Crystal record: HfZrCSe (R3m)

The starting structure is that of ZrN (Fm-3m), with half of the Zr replaced by Hf and N replaced by equal parts of C and Se in one ordered arrangement.

Method
Structure relaxed by PBEsol in the program VASP. Relaxed separately: the machine-learned potential SevenNet-0.

Computing times, on virtual CPUs of a shared server
Method | k-points | One run
PBEsol (VASP) | 12×12×12 | not given
r2SCAN (GPAW) | 12×12×12 | 9.7 min on 4 CPUs
SevenNet-0 | n/a | under 1 s on 1 CPU
One run is the wall time to compute the 4-atom cell from scratch, at fixed geometry with those k-points, plus any analysis of its bands, orbitals and charges, which differs between methods.

The density of states is a broadened average over interpolated bands, and can be 20% or more from the value at the Fermi level itself. The formation energy's elemental references include diamond-cubic C. The Fermi velocity is from interpolated bands, which at times puts it 10 to 20% too low. A review of the runs doubts the density of states, as the smearing may have much effect on the result.

Structure
The crystal is trigonal (R3m). Its primitive cell in extended XYZ format, in Å:
4
Lattice="1.717 -0.9913 -6.2347 -1.717 -0.9913 -6.2347 0 1.9827 -6.2347" pbc="T T T"
C 0 0 -0.041
Se 0 0 -9.32
Zr 0 0 -5.064
Hf 0 0 -13.63

Stability
At 0 K, SevenNet-0 finds no imaginary vibration in a supercell of 32 atoms.

Properties
Property | PBEsol | SevenNet-0
Formation energy (eV/atom) | −1.216 | −1.213
Volume per atom (Å³) | 15.92 | 16.39
Bulk modulus (GPa) | n/a | 145
Density of states at E_F (states/eV per atom) | 0.27 | n/a
Mean Fermi velocity (10⁵ m/s) | 5.4 | n/a

It has no band gap in PBEsol, and the states at the Fermi level are mainly Zr d and Hf d. With 16×16×16 k-points in place of 12×12×12, PBEsol gives a mean Fermi velocity of 4.0 × 10⁵ m/s.